Relaxed structures: In2AsSb

Films of In2AsSb were cut with (010) or (100) faces. Each has the bulk's composition, and bare surfaces. Indices refer to the conventional cell of the ordered crystal (C2/m). On the cubic axes of the simpler crystal in which As and Sb aren't told apart, (010) is of the type {110} and (100) is of the type {111}. The in-plane lattice was held at the bulk's, and all atoms relaxed.

In2AsSb (C2/m), relaxed in r2SCAN:
{"group": "C2/m", "cell": {"a": 13.902, "b": 4.107, "c": 7.321, "beta": 101.27}, "sites": [["As", "4i", 0.1226, 0.5, 0.8793], ["In", "2a", 0, 0, 0], ["In", "2d", 0, 0.5, 0.5], ["In", "4i", 0.24, 0, 0.7819], ["Sb", "4i", 0.1292, 0, 0.3729]]}

In2AsSb (C2/m), relaxed in PBEsol:
{"group": "C2/m", "cell": {"a": 13.858, "b": 4.029, "c": 7.334, "beta": 102.45}, "sites": [["As", "4i", 0.1195, 0.5, 0.876], ["In", "2a", 0, 0, 0], ["In", "2d", 0, 0.5, 0.5], ["In", "4i", 0.2396, 0, 0.7842], ["Sb", "4i", 0.1326, 0, 0.3734]]}

The (010) surface of In2AsSb (C2/m), 10.1 Å film, relaxed in r2SCAN:
40
Lattice="7.3182 0.0676 0 -2.8462 13.6123 0 0 0 21.0593" pbc="T T F"
As 5.891 1.818 6.065
As -1.419 11.862 6.065
Sb 3.51 4.995 6.253
Sb 0.962 8.685 6.253
In 3.659 0.034 6.516
In 0.825 3.425 6.585
In 3.647 10.255 6.585
In -1.423 6.806 6.703
In 0 0 7.464
In 2.236 6.84 7.986
In 4.943 3.327 8.1
In -0.471 10.353 8.1
As -0.275 5.112 8.489
As 4.747 8.568 8.489
Sb 2.072 1.606 8.571
Sb 2.4 12.074 8.571
In 3.659 0.034 10.53
As 5.409 2.281 10.53
In 0.669 3.375 10.53
Sb 3.079 5.57 10.53
In -1.423 6.806 10.53
Sb 1.393 8.11 10.53
In 3.803 10.305 10.53
As -0.937 11.399 10.53
Sb 2.072 1.606 12.488
Sb 2.4 12.074 12.488
As -0.275 5.112 12.57
As 4.747 8.568 12.57
In 4.943 3.327 12.959
In -0.471 10.353 12.959
In 2.236 6.84 13.074
In 0 0 13.595
In -1.423 6.806 14.357
In 3.659 0.034 14.543
In 0.825 3.425 14.475
In 3.647 10.255 14.475
Sb 3.51 4.995 14.806
Sb 0.962 8.685 14.806
As 5.891 1.818 14.995
As -1.419 11.862 14.995

The (010) surface of In2AsSb (C2/m), 10.1 Å film, relaxed in PBEsol:
40
Lattice="7.3333 -0.002 0 -2.9809 13.5352 0 0 0 21.0593" pbc="T T F"
As 5.869 1.746 6.117
As -1.517 11.787 6.117
Sb 3.479 4.906 6.29
Sb 0.873 8.628 6.29
In 3.667 -0.001 6.591
In 0.778 3.394 6.636
In 3.575 10.139 6.636
In -1.49 6.768 6.716
In 0 0 7.506
In 2.176 6.767 7.983
In 4.908 3.258 8.141
In -0.556 10.275 8.141
As -0.308 5.109 8.531
As 4.661 8.424 8.531
Sb 2.079 1.604 8.62
Sb 2.273 11.93 8.62
In 3.667 -0.001 10.53
As 5.425 2.194 10.53
In 0.655 3.38 10.53
Sb 3.022 5.49 10.53
In -1.49 6.768 10.53
Sb 1.33 8.043 10.53
In 3.698 10.153 10.53
As -1.072 11.339 10.53
Sb 2.079 1.604 12.439
Sb 2.273 11.93 12.439
As -0.308 5.109 12.529
As 4.661 8.424 12.529
In 4.908 3.258 12.919
In -0.556 10.275 12.919
In 2.176 6.767 13.076
In 0 0 13.553
In -1.49 6.768 14.343
In 0.778 3.394 14.423
In 3.575 10.139 14.423
In 3.667 -0.001 14.468
Sb 3.479 4.906 14.77
Sb 0.873 8.628 14.77
As 5.869 1.746 14.942
As -1.517 11.787 14.942

The (100) surface of In2AsSb (C2/m), 13.5 Å film, relaxed in r2SCAN:
16
Lattice="4.1063 0 0 0 7.3182 0 0 0 26.2552" pbc="T T F"
In 2.053 0.65 6.886
Sb 2.053 3.351 7.855
As 0 6.695 7.99
In 0 1.834 9.38
In 2.053 5.618 9.841
Sb 2.053 0.984 11.41
As 0 4.727 11.479
In 2.053 3.419 13.013
In 0 6.761 13.243
Sb 0 1.878 14.845
As 2.053 5.453 14.776
In 0 4.562 16.414
In 2.053 1.028 16.875
As 2.053 3.485 18.265
Sb 0 6.829 18.4
In 0 2.212 19.369

The (100) surface of In2AsSb (C2/m), 13.5 Å film, relaxed in PBEsol:
16
Lattice="4.0286 0 0 0 7.3333 0 0 0 26.2552" pbc="T T F"
In 2.014 0.877 7.068
Sb 2.014 3.684 7.671
As 0 6.92 8.213
In 0 2.26 9.448
In 2.014 5.695 9.957
Sb 2.014 0.963 11.367
As 0 4.46 11.473
In 0 6.772 13.087
In 2.014 3.429 13.169
As 2.014 5.741 14.782
Sb 0 1.904 14.888
In 0 4.506 16.298
In 2.014 0.608 16.807
As 2.014 3.28 18.042
Sb 0 6.517 18.584
In 0 1.991 19.187
